Relaxed structures: VOF

Films of VOF were cut with (001) or (100) faces. Each has the bulk's composition, and bare surfaces. Indices refer to the conventional cell of the ordered crystal (P41212). The in-plane lattice was held at the bulk's, and all atoms relaxed.

VOF (P41212), spin-polarized, relaxed in HSE06:
{"group": "P4_12_12", "cell": {"a": 4.642, "c": 6.098}, "sites": [["F", "4a", 0.2089, 0.7911, 0.75], ["O", "4a", 0.1814, 0.8186, 0.25], ["V", "4a", 0.032, 0.032, 0]]}

VOF (P41212), spin-polarized, relaxed in r2SCAN+D3(BJ):
{"group": "P4_12_12", "cell": {"a": 4.614, "c": 6.096}, "sites": [["F", "4a", 0.2092, 0.7908, 0.75], ["O", "4a", 0.1827, 0.8173, 0.25], ["V", "4a", 0.0301, 0.0301, 0]]}

The (001) surface of VOF (P41212), 12.1 Å film, spin-polarized, relaxed in HSE06:
24
Lattice="4.6421 0 0 0 4.6421 0 0 0 23.6179" pbc="T T F"
F 1.174 3.675 6.42
O 3.781 0.997 6.508
V 2.404 2.121 6.694
V 0.1 0.115 7.868
F 3.249 3.321 8.026
O 1.473 1.419 8.08
F 3.666 0.952 9.491
O 0.821 3.776 9.491
V 2.158 2.478 9.592
V 4.496 4.491 10.999
F 1.349 1.344 11.074
O 3.161 3.163 11.067
F 0.972 3.665 12.544
O 3.802 0.842 12.551
V 2.467 2.17 12.619
V 0.163 0.157 14.026
O 1.5 1.455 14.127
F 3.297 3.273 14.127
O 0.848 3.74 15.538
F 3.714 1 15.592
V 2.221 2.436 15.75
V 4.559 4.442 16.924
O 3.182 3.318 17.11
F 1.147 1.354 17.198

The (001) surface of VOF (P41212), 12.1 Å film, spin-polarized, relaxed in PBEsol:
24
Lattice="4.6021 0 0 0 4.6021 0 0 0 23.6179" pbc="T T F"
F 1.099 3.608 6.488
O 3.729 1.003 6.639
V 2.365 2.071 6.715
V 0.16 0.079 7.887
F 3.232 3.294 8.017
O 1.456 1.39 8.12
F 3.683 0.956 9.5
O 0.826 3.734 9.513
V 2.167 2.475 9.585
V 4.459 4.47 11.008
F 1.365 1.358 11.07
O 3.145 3.176 11.073
O 3.758 0.875 12.545
F 0.936 3.659 12.548
V 2.444 2.169 12.61
V 0.134 0.174 14.032
O 1.475 1.432 14.105
F 3.22 3.257 14.118
O 0.845 3.691 15.498
F 3.671 0.993 15.601
V 2.141 2.38 15.73
V 4.538 4.372 16.903
O 3.174 3.304 16.979
F 1.202 1.306 17.13

The (001) surface of VOF (P41212), 12.1 Å film, spin-polarized, relaxed in r2SCAN:
24
Lattice="4.6296 0 0 0 4.6296 0 0 0 23.6179" pbc="T T F"
F 1.135 3.661 6.398
O 3.772 1.062 6.539
V 2.364 2.112 6.69
V 0.091 0.088 7.857
F 3.223 3.314 8.002
O 1.472 1.402 8.079
F 3.659 0.945 9.482
O 0.822 3.753 9.489
V 2.162 2.469 9.587
V 4.495 4.484 10.998
F 1.345 1.339 11.071
O 3.163 3.149 11.066
F 0.97 3.654 12.547
O 3.781 0.835 12.552
V 2.45 2.17 12.62
V 0.153 0.154 14.03
O 1.493 1.438 14.129
F 3.285 3.259 14.136
O 0.842 3.716 15.539
F 3.722 0.999 15.616
V 2.224 2.403 15.761
V 4.58 4.427 16.928
O 3.172 3.376 17.079
F 1.18 1.347 17.22

The (001) surface of VOF (P41212), 12.1 Å film, spin-polarized, relaxed in r2SCAN+D3(BJ):
24
Lattice="4.6139 0 0 0 4.6139 0 0 0 23.6179" pbc="T T F"
F 1.131 3.651 6.397
O 3.765 1.059 6.53
V 2.354 2.102 6.69
V 0.088 0.087 7.861
F 3.21 3.303 8.004
O 1.469 1.394 8.084
F 3.648 0.944 9.483
O 0.817 3.738 9.489
V 2.157 2.459 9.59
V 4.482 4.472 10.999
F 1.341 1.333 11.072
O 3.152 3.141 11.068
O 3.769 0.834 12.55
F 0.966 3.64 12.546
V 2.439 2.165 12.619
V 0.15 0.152 14.028
O 1.49 1.431 14.129
F 3.273 3.251 14.135
O 0.838 3.701 15.534
F 3.711 0.996 15.614
V 2.219 2.394 15.757
V 4.567 4.409 16.928
O 3.156 3.366 17.088
F 1.175 1.344 17.221

The (100) surface of VOF (P41212), 9.2 Å film, spin-polarized, relaxed in HSE06:
24
Lattice="4.6421 0 0 0 6.0951 0 0 0 21.802" pbc="T T F"
O 2.541 0.115 6.427
F 3.266 3.136 6.466
V 2.397 4.667 7.305
V 2.512 1.597 7.554
O 1.405 3.103 8.111
F 1.459 0.024 8.556
F 3.743 4.613 8.756
O 3.863 1.518 8.862
V 0.214 3.054 9.555
V 4.565 0.031 9.909
O 0.883 4.553 10.586
F 1.006 1.562 10.734
F 3.327 3.009 11.068
O 3.204 0.019 11.216
V 2.244 4.54 11.893
V 2.535 1.517 12.247
O 1.542 3.054 12.94
F 1.422 6.054 13.046
F 3.78 4.547 13.246
O 3.726 1.468 13.691
V 0.191 2.974 14.248
V 0.076 5.999 14.497
F 0.945 1.435 15.336
O 0.22 4.457 15.375

The (100) surface of VOF (P41212), 9.2 Å film, spin-polarized, relaxed in PBEsol:
24
Lattice="4.6021 0 0 0 6.0676 0 0 0 21.802" pbc="T T F"
O 2.498 0.117 6.472
F 3.214 3.083 6.469
V 2.337 4.62 7.38
V 2.524 1.566 7.556
O 1.428 3.065 8.161
F 1.479 0.029 8.592
F 3.756 4.588 8.731
O 3.817 1.507 8.84
V 0.199 3.032 9.569
V 4.523 0.017 9.927
O 0.873 4.528 10.606
F 0.964 1.553 10.749
F 3.265 2.998 11.053
O 3.174 0.023 11.196
V 2.222 4.534 11.875
V 2.5 1.519 12.233
O 1.516 3.043 12.962
F 1.455 6.031 13.071
F 3.78 4.521 13.21
O 3.729 1.485 13.641
V 0.223 2.984 14.246
V 0.036 5.998 14.422
F 0.913 1.468 15.333
O 0.197 4.434 15.33

The (100) surface of VOF (P41212), 9.2 Å film, spin-polarized, relaxed in r2SCAN:
24
Lattice="4.6296 0 0 0 6.1053 0 0 0 21.802" pbc="T T F"
O 2.497 0.154 6.436
F 3.267 3.132 6.474
V 2.368 4.675 7.337
V 2.523 1.594 7.548
O 1.409 3.102 8.122
F 1.481 0.034 8.582
F 3.747 4.626 8.745
O 3.844 1.518 8.858
V 0.207 3.06 9.562
V 4.557 0.029 9.912
O 0.879 4.56 10.593
F 0.999 1.568 10.745
F 3.314 3.011 11.057
O 3.194 0.019 11.209
V 2.243 4.55 11.89
V 2.522 1.519 12.24
O 1.529 3.061 12.944
F 1.432 6.058 13.057
F 3.796 4.545 13.22
O 3.724 1.477 13.68
V 0.208 2.985 14.254
V 0.054 6.01 14.465
F 0.952 1.447 15.328
O 0.183 4.425 15.366

The (100) surface of VOF (P41212), 9.2 Å film, spin-polarized, relaxed in r2SCAN+D3(BJ):
24
Lattice="4.6139 0 0 0 6.0949 0 0 0 21.802" pbc="T T F"
O 2.489 0.154 6.435
F 3.261 3.126 6.476
V 2.36 4.667 7.34
V 2.512 1.591 7.548
O 1.402 3.097 8.123
F 1.478 0.034 8.584
F 3.732 4.619 8.748
O 3.829 1.514 8.859
V 0.203 3.054 9.565
V 4.543 0.029 9.912
O 0.877 4.552 10.594
F 0.996 1.567 10.747
F 3.303 3.005 11.055
O 3.184 0.019 11.208
V 2.236 4.542 11.89
V 2.51 1.517 12.237
O 1.522 3.057 12.943
F 1.425 6.048 13.054
F 3.785 4.537 13.218
O 3.709 1.475 13.679
V 0.205 2.98 14.254
V 0.053 5.999 14.462
F 0.954 1.445 15.326
O 0.182 4.417 15.366
